Relaxed structures: Mg3HgZn4Se8

Biaxial strain was applied to Mg3HgZn4Se8 in the (0001) plane. Positive strain is tensile. Indices refer to the conventional cell of the ordered crystal (P3m1). The atoms and the rest of the lattice relaxed, so that the only stress is the imposed one.

Mg3HgZn4Se8 (P3m1), relaxed in BEEF-vdW (VASP):
{"group": "P3m1", "cell": {"a": 4.19, "c": 27.56}, "sites": [["Hg", "1a", 0, 0, 0.6263], ["Mg", "1a", 0, 0, 0.3697], ["Mg", "1c", "2/3", "1/3", 0.0026], ["Mg", "1c", "2/3", "1/3", 0.7559], ["Se", "1a", 0, 0, 0.2179], ["Se", "1a", 0, 0, 0.4646], ["Se", "1a", 0, 0, 0.7246], ["Se", "1a", 0, 0, 0.9708], ["Se", "1c", "2/3", "1/3", 0.0975], ["Se", "1c", "2/3", "1/3", 0.3378], ["Se", "1c", "2/3", "1/3", 0.5843], ["Se", "1c", "2/3", "1/3", 0.8508], ["Zn", "1a", 0, 0, 0.1268], ["Zn", "1a", 0, 0, 0.88], ["Zn", "1c", "2/3", "1/3", 0.2468], ["Zn", "1c", "2/3", "1/3", 0.4935]]}

Mg3HgZn4Se8 (P3m1), -1% biaxial strain in the (0001) plane, relaxed in HSE06 (VASP):
{"group": "P3m1", "cell": {"a": 4.094, "c": 27.302}, "sites": [["Hg", "1a", 0, 0, 0.626], ["Mg", "1a", 0, 0, 0.3707], ["Mg", "1c", "2/3", "1/3", 0.0033], ["Mg", "1c", "2/3", "1/3", 0.7556], ["Se", "1a", 0, 0, 0.2179], ["Se", "1a", 0, 0, 0.4652], ["Se", "1a", 0, 0, 0.7226], ["Se", "1a", 0, 0, 0.9701], ["Se", "1c", "2/3", "1/3", 0.0978], ["Se", "1c", "2/3", "1/3", 0.3374], ["Se", "1c", "2/3", "1/3", 0.5848], ["Se", "1c", "2/3", "1/3", 0.8502], ["Zn", "1a", 0, 0, 0.1274], ["Zn", "1a", 0, 0, 0.8797], ["Zn", "1c", "2/3", "1/3", 0.247], ["Zn", "1c", "2/3", "1/3", 0.4944]]}

Mg3HgZn4Se8 (P3m1), -1% biaxial strain in the (0001) plane, relaxed in PBEsol (VASP):
{"group": "P3m1", "cell": {"a": 4.061, "c": 27.2}, "sites": [["Hg", "1a", 0, 0, 0.6259], ["Mg", "1a", 0, 0, 0.3706], ["Mg", "1c", "2/3", "1/3", 0.004], ["Mg", "1c", "2/3", "1/3", 0.756], ["Se", "1a", 0, 0, 0.2179], ["Se", "1a", 0, 0, 0.4655], ["Se", "1a", 0, 0, 0.722], ["Se", "1a", 0, 0, 0.9697], ["Se", "1c", "2/3", "1/3", 0.0988], ["Se", "1c", "2/3", "1/3", 0.3363], ["Se", "1c", "2/3", "1/3", 0.5839], ["Se", "1c", "2/3", "1/3", 0.8509], ["Zn", "1a", 0, 0, 0.1279], ["Zn", "1a", 0, 0, 0.88], ["Zn", "1c", "2/3", "1/3", 0.2465], ["Zn", "1c", "2/3", "1/3", 0.4942]]}

Mg3HgZn4Se8 (P3m1), -1% biaxial strain in the (0001) plane, relaxed in r2SCAN (VASP):
{"group": "P3m1", "cell": {"a": 4.077, "c": 27.282}, "sites": [["Hg", "1a", 0, 0, 0.6263], ["Mg", "1a", 0, 0, 0.3703], ["Mg", "1c", "2/3", "1/3", 0.0037], ["Mg", "1c", "2/3", "1/3", 0.7561], ["Se", "1a", 0, 0, 0.2179], ["Se", "1a", 0, 0, 0.4648], ["Se", "1a", 0, 0, 0.7229], ["Se", "1a", 0, 0, 0.9701], ["Se", "1c", "2/3", "1/3", 0.0982], ["Se", "1c", "2/3", "1/3", 0.3367], ["Se", "1c", "2/3", "1/3", 0.5836], ["Se", "1c", "2/3", "1/3", 0.8507], ["Zn", "1a", 0, 0, 0.1278], ["Zn", "1a", 0, 0, 0.8803], ["Zn", "1c", "2/3", "1/3", 0.2468], ["Zn", "1c", "2/3", "1/3", 0.4939]]}

Mg3HgZn4Se8 (P3m1), -1% biaxial strain in the (0001) plane, relaxed in BEEF-vdW (VASP):
{"group": "P3m1", "cell": {"a": 4.148, "c": 27.741}, "sites": [["Hg", "1a", 0, 0, 0.6268], ["Mg", "1a", 0, 0, 0.3701], ["Mg", "1c", "2/3", "1/3", 0.0031], ["Mg", "1c", "2/3", "1/3", 0.7564], ["Se", "1a", 0, 0, 0.2176], ["Se", "1a", 0, 0, 0.4643], ["Se", "1a", 0, 0, 0.7242], ["Se", "1a", 0, 0, 0.9704], ["Se", "1c", "2/3", "1/3", 0.0973], ["Se", "1c", "2/3", "1/3", 0.3373], ["Se", "1c", "2/3", "1/3", 0.5838], ["Se", "1c", "2/3", "1/3", 0.8505], ["Zn", "1a", 0, 0, 0.1271], ["Zn", "1a", 0, 0, 0.8803], ["Zn", "1c", "2/3", "1/3", 0.247], ["Zn", "1c", "2/3", "1/3", 0.4938]]}

Mg3HgZn4Se8 (P3m1), -2% biaxial strain in the (0001) plane, relaxed in HSE06 (VASP):
{"group": "P3m1", "cell": {"a": 4.052, "c": 27.498}, "sites": [["Hg", "1a", 0, 0, 0.6266], ["Mg", "1a", 0, 0, 0.371], ["Mg", "1c", "2/3", "1/3", 0.0038], ["Mg", "1c", "2/3", "1/3", 0.7561], ["Se", "1a", 0, 0, 0.2175], ["Se", "1a", 0, 0, 0.4648], ["Se", "1a", 0, 0, 0.7222], ["Se", "1a", 0, 0, 0.9696], ["Se", "1c", "2/3", "1/3", 0.0975], ["Se", "1c", "2/3", "1/3", 0.3368], ["Se", "1c", "2/3", "1/3", 0.5843], ["Se", "1c", "2/3", "1/3", 0.8499], ["Zn", "1a", 0, 0, 0.1278], ["Zn", "1a", 0, 0, 0.8801], ["Zn", "1c", "2/3", "1/3", 0.2472], ["Zn", "1c", "2/3", "1/3", 0.4947]]}

Mg3HgZn4Se8 (P3m1), -2% biaxial strain in the (0001) plane, relaxed in PBEsol (VASP):
{"group": "P3m1", "cell": {"a": 4.02, "c": 27.407}, "sites": [["Hg", "1a", 0, 0, 0.6265], ["Mg", "1a", 0, 0, 0.371], ["Mg", "1c", "2/3", "1/3", 0.0045], ["Mg", "1c", "2/3", "1/3", 0.7565], ["Se", "1a", 0, 0, 0.2175], ["Se", "1a", 0, 0, 0.4651], ["Se", "1a", 0, 0, 0.7216], ["Se", "1a", 0, 0, 0.9692], ["Se", "1c", "2/3", "1/3", 0.0985], ["Se", "1c", "2/3", "1/3", 0.3357], ["Se", "1c", "2/3", "1/3", 0.5834], ["Se", "1c", "2/3", "1/3", 0.8506], ["Zn", "1a", 0, 0, 0.1283], ["Zn", "1a", 0, 0, 0.8804], ["Zn", "1c", "2/3", "1/3", 0.2468], ["Zn", "1c", "2/3", "1/3", 0.4946]]}

Mg3HgZn4Se8 (P3m1), -2% biaxial strain in the (0001) plane, relaxed in r2SCAN (VASP):
{"group": "P3m1", "cell": {"a": 4.036, "c": 27.465}, "sites": [["Hg", "1a", 0, 0, 0.627], ["Mg", "1a", 0, 0, 0.3706], ["Mg", "1c", "2/3", "1/3", 0.0042], ["Mg", "1c", "2/3", "1/3", 0.7568], ["Se", "1a", 0, 0, 0.2174], ["Se", "1a", 0, 0, 0.4643], ["Se", "1a", 0, 0, 0.7227], ["Se", "1a", 0, 0, 0.9698], ["Se", "1c", "2/3", "1/3", 0.098], ["Se", "1c", "2/3", "1/3", 0.336], ["Se", "1c", "2/3", "1/3", 0.5831], ["Se", "1c", "2/3", "1/3", 0.8506], ["Zn", "1a", 0, 0, 0.1281], ["Zn", "1a", 0, 0, 0.8806], ["Zn", "1c", "2/3", "1/3", 0.2468], ["Zn", "1c", "2/3", "1/3", 0.494]]}

Mg3HgZn4Se8 (P3m1), -2% biaxial strain in the (0001) plane, relaxed in BEEF-vdW (VASP):
{"group": "P3m1", "cell": {"a": 4.107, "c": 27.921}, "sites": [["Hg", "1a", 0, 0, 0.6274], ["Mg", "1a", 0, 0, 0.3703], ["Mg", "1c", "2/3", "1/3", 0.0037], ["Mg", "1c", "2/3", "1/3", 0.757], ["Se", "1a", 0, 0, 0.2172], ["Se", "1a", 0, 0, 0.4637], ["Se", "1a", 0, 0, 0.7239], ["Se", "1a", 0, 0, 0.9702], ["Se", "1c", "2/3", "1/3", 0.0971], ["Se", "1c", "2/3", "1/3", 0.3367], ["Se", "1c", "2/3", "1/3", 0.5831], ["Se", "1c", "2/3", "1/3", 0.8504], ["Zn", "1a", 0, 0, 0.1276], ["Zn", "1a", 0, 0, 0.8808], ["Zn", "1c", "2/3", "1/3", 0.2471], ["Zn", "1c", "2/3", "1/3", 0.4938]]}

Mg3HgZn4Se8 (P3m1), -3% biaxial strain in the (0001) plane, relaxed in HSE06 (VASP):
{"group": "P3m1", "cell": {"a": 4.011, "c": 27.689}, "sites": [["Hg", "1a", 0, 0, 0.6272], ["Mg", "1a", 0, 0, 0.3714], ["Mg", "1c", "2/3", "1/3", 0.0042], ["Mg", "1c", "2/3", "1/3", 0.7566], ["Se", "1a", 0, 0, 0.2171], ["Se", "1a", 0, 0, 0.4644], ["Se", "1a", 0, 0, 0.7218], ["Se", "1a", 0, 0, 0.9692], ["Se", "1c", "2/3", "1/3", 0.0972], ["Se", "1c", "2/3", "1/3", 0.3363], ["Se", "1c", "2/3", "1/3", 0.5838], ["Se", "1c", "2/3", "1/3", 0.8496], ["Zn", "1a", 0, 0, 0.1281], ["Zn", "1a", 0, 0, 0.8805], ["Zn", "1c", "2/3", "1/3", 0.2475], ["Zn", "1c", "2/3", "1/3", 0.495]]}

Mg3HgZn4Se8 (P3m1), -3% biaxial strain in the (0001) plane, relaxed in PBEsol (VASP):
{"group": "P3m1", "cell": {"a": 3.979, "c": 27.613}, "sites": [["Hg", "1a", 0, 0, 0.6271], ["Mg", "1a", 0, 0, 0.3714], ["Mg", "1c", "2/3", "1/3", 0.005], ["Mg", "1c", "2/3", "1/3", 0.757], ["Se", "1a", 0, 0, 0.2171], ["Se", "1a", 0, 0, 0.4646], ["Se", "1a", 0, 0, 0.7211], ["Se", "1a", 0, 0, 0.9687], ["Se", "1c", "2/3", "1/3", 0.0982], ["Se", "1c", "2/3", "1/3", 0.3351], ["Se", "1c", "2/3", "1/3", 0.5828], ["Se", "1c", "2/3", "1/3", 0.8502], ["Zn", "1a", 0, 0, 0.1288], ["Zn", "1a", 0, 0, 0.8808], ["Zn", "1c", "2/3", "1/3", 0.2471], ["Zn", "1c", "2/3", "1/3", 0.4949]]}

Mg3HgZn4Se8 (P3m1), -3% biaxial strain in the (0001) plane, relaxed in r2SCAN (VASP):
{"group": "P3m1", "cell": {"a": 3.995, "c": 27.663}, "sites": [["Hg", "1a", 0, 0, 0.6276], ["Mg", "1a", 0, 0, 0.3711], ["Mg", "1c", "2/3", "1/3", 0.0046], ["Mg", "1c", "2/3", "1/3", 0.7572], ["Se", "1a", 0, 0, 0.217], ["Se", "1a", 0, 0, 0.464], ["Se", "1a", 0, 0, 0.7222], ["Se", "1a", 0, 0, 0.9692], ["Se", "1c", "2/3", "1/3", 0.0975], ["Se", "1c", "2/3", "1/3", 0.3356], ["Se", "1c", "2/3", "1/3", 0.5827], ["Se", "1c", "2/3", "1/3", 0.8501], ["Zn", "1a", 0, 0, 0.1284], ["Zn", "1a", 0, 0, 0.8809], ["Zn", "1c", "2/3", "1/3", 0.2473], ["Zn", "1c", "2/3", "1/3", 0.4946]]}

Mg3HgZn4Se8 (P3m1), -3% biaxial strain in the (0001) plane, relaxed in BEEF-vdW (VASP):
{"group": "P3m1", "cell": {"a": 4.065, "c": 28.107}, "sites": [["Hg", "1a", 0, 0, 0.628], ["Mg", "1a", 0, 0, 0.3706], ["Mg", "1c", "2/3", "1/3", 0.0042], ["Mg", "1c", "2/3", "1/3", 0.7574], ["Se", "1a", 0, 0, 0.2169], ["Se", "1a", 0, 0, 0.4633], ["Se", "1a", 0, 0, 0.7235], ["Se", "1a", 0, 0, 0.9698], ["Se", "1c", "2/3", "1/3", 0.0969], ["Se", "1c", "2/3", "1/3", 0.3361], ["Se", "1c", "2/3", "1/3", 0.5827], ["Se", "1c", "2/3", "1/3", 0.8502], ["Zn", "1a", 0, 0, 0.128], ["Zn", "1a", 0, 0, 0.8812], ["Zn", "1c", "2/3", "1/3", 0.2473], ["Zn", "1c", "2/3", "1/3", 0.4941]]}

Mg3HgZn4Se8 (P3m1), -3% biaxial strain in the (0001) plane, other dimensions held, relaxed in HSE06 (VASP):
{"group": "P3m1", "cell": {"a": 4.011, "c": 27.107}, "sites": [["Hg", "1a", 0, 0, 0.6269], ["Mg", "1a", 0, 0, 0.371], ["Mg", "1c", "2/3", "1/3", 0.0039], ["Mg", "1c", "2/3", "1/3", 0.7564], ["Se", "1a", 0, 0, 0.2175], ["Se", "1a", 0, 0, 0.4646], ["Se", "1a", 0, 0, 0.7226], ["Se", "1a", 0, 0, 0.9698], ["Se", "1c", "2/3", "1/3", 0.0975], ["Se", "1c", "2/3", "1/3", 0.3368], ["Se", "1c", "2/3", "1/3", 0.584], ["Se", "1c", "2/3", "1/3", 0.8501], ["Zn", "1a", 0, 0, 0.1276], ["Zn", "1a", 0, 0, 0.8801], ["Zn", "1c", "2/3", "1/3", 0.247], ["Zn", "1c", "2/3", "1/3", 0.4943]]}

Mg3HgZn4Se8 (P3m1), -3% biaxial strain in the (0001) plane, other dimensions held, relaxed in PBEsol (VASP):
{"group": "P3m1", "cell": {"a": 3.979, "c": 26.996}, "sites": [["Hg", "1a", 0, 0, 0.6268], ["Mg", "1a", 0, 0, 0.371], ["Mg", "1c", "2/3", "1/3", 0.0046], ["Mg", "1c", "2/3", "1/3", 0.7568], ["Se", "1a", 0, 0, 0.2174], ["Se", "1a", 0, 0, 0.4649], ["Se", "1a", 0, 0, 0.722], ["Se", "1a", 0, 0, 0.9694], ["Se", "1c", "2/3", "1/3", 0.0984], ["Se", "1c", "2/3", "1/3", 0.3357], ["Se", "1c", "2/3", "1/3", 0.5832], ["Se", "1c", "2/3", "1/3", 0.8508], ["Zn", "1a", 0, 0, 0.128], ["Zn", "1a", 0, 0, 0.8803], ["Zn", "1c", "2/3", "1/3", 0.2465], ["Zn", "1c", "2/3", "1/3", 0.4941]]}

Mg3HgZn4Se8 (P3m1), -3% biaxial strain in the (0001) plane, other dimensions held, relaxed in r2SCAN (VASP):
{"group": "P3m1", "cell": {"a": 3.995, "c": 27.081}, "sites": [["Hg", "1a", 0, 0, 0.6273], ["Mg", "1a", 0, 0, 0.3706], ["Mg", "1c", "2/3", "1/3", 0.0043], ["Mg", "1c", "2/3", "1/3", 0.757], ["Se", "1a", 0, 0, 0.2173], ["Se", "1a", 0, 0, 0.4642], ["Se", "1a", 0, 0, 0.723], ["Se", "1a", 0, 0, 0.9699], ["Se", "1c", "2/3", "1/3", 0.0979], ["Se", "1c", "2/3", "1/3", 0.3361], ["Se", "1c", "2/3", "1/3", 0.5829], ["Se", "1c", "2/3", "1/3", 0.8506], ["Zn", "1a", 0, 0, 0.1278], ["Zn", "1a", 0, 0, 0.8806], ["Zn", "1c", "2/3", "1/3", 0.2467], ["Zn", "1c", "2/3", "1/3", 0.4938]]}

Mg3HgZn4Se8 (P3m1), -3% biaxial strain in the (0001) plane, other dimensions held, relaxed in BEEF-vdW (VASP):
{"group": "P3m1", "cell": {"a": 4.065, "c": 27.561}, "sites": [["Hg", "1a", 0, 0, 0.6276], ["Mg", "1a", 0, 0, 0.3704], ["Mg", "1c", "2/3", "1/3", 0.0038], ["Mg", "1c", "2/3", "1/3", 0.757], ["Se", "1a", 0, 0, 0.2173], ["Se", "1a", 0, 0, 0.4637], ["Se", "1a", 0, 0, 0.7239], ["Se", "1a", 0, 0, 0.9702], ["Se", "1c", "2/3", "1/3", 0.0971], ["Se", "1c", "2/3", "1/3", 0.3367], ["Se", "1c", "2/3", "1/3", 0.583], ["Se", "1c", "2/3", "1/3", 0.8504], ["Zn", "1a", 0, 0, 0.1275], ["Zn", "1a", 0, 0, 0.8807], ["Zn", "1c", "2/3", "1/3", 0.2471], ["Zn", "1c", "2/3", "1/3", 0.4936]]}
